Crystal record: LiMgF3 (Cmcm)

The starting structure is that of NaMgF3 (Cmcm), with Na replaced by Li.

Method
PBE: plane-wave DFT (VASP), gave the structure
HSE06@PBE: hybrid DFT (GPAW), at the PBE geometry
PET-MAD-S 1.6: machine-learned potential, relaxed for itself

Computing times, on virtual CPUs of a shared server
Method | k-points | One run
PBE (VASP) | 9×9×4 | not given
HSE06@PBE (GPAW) | 5×5×2 | 7.7 min on 2 CPUs
PET-MAD-S 1.6 | n/a | under 1 s on 1 CPU
One run is the wall time to compute the 10-atom cell from scratch, at fixed geometry with those k-points, plus any analysis of its bands, orbitals and charges, which differs between methods.

A machine-learned potential finds that this structure, once disturbed, distorts and gains at least 50 meV per atom.

Properties
Band gap (eV): PBE gives 7.07, HSE06@PBE gives 9.28
Formation energy (eV/atom): PBE gives −3.234, PET-MAD-S 1.6 gives −3.515
Volume per atom (Å³): PBE gives 10.21, PET-MAD-S 1.6 gives 9.70
Harmonic-mean electron mass (m_e): PBE gives 0.608
Harmonic-mean hole mass (m_e): PBE gives 2.22

In PBE the gap is direct; the valence edge is mainly F p.

Stability
At 0 K, PET-MAD-S 1.6 finds it unstable against strain.

Structure
The crystal is orthorhombic (Cmcm). Its primitive cell in fractional coordinates:
a, b, c = 4.972, 4.972, 7.343 Å; α, β, γ = 90°, 90°, 145.79°
Li 0.7368 0.2632 0.75
Li 0.2632 0.7368 0.25
F 0.6305 0.3695 0.4301
F 0.3695 0.6305 0.9301
F 0.6305 0.3695 0.0699
F 0.3695 0.6305 0.5699
F 0.095 0.905 0.75
F 0.905 0.095 0.25
Mg 0 0 0.5
Mg 0 0 0

Mg has 6 F at 1.98 to 2.05 Å.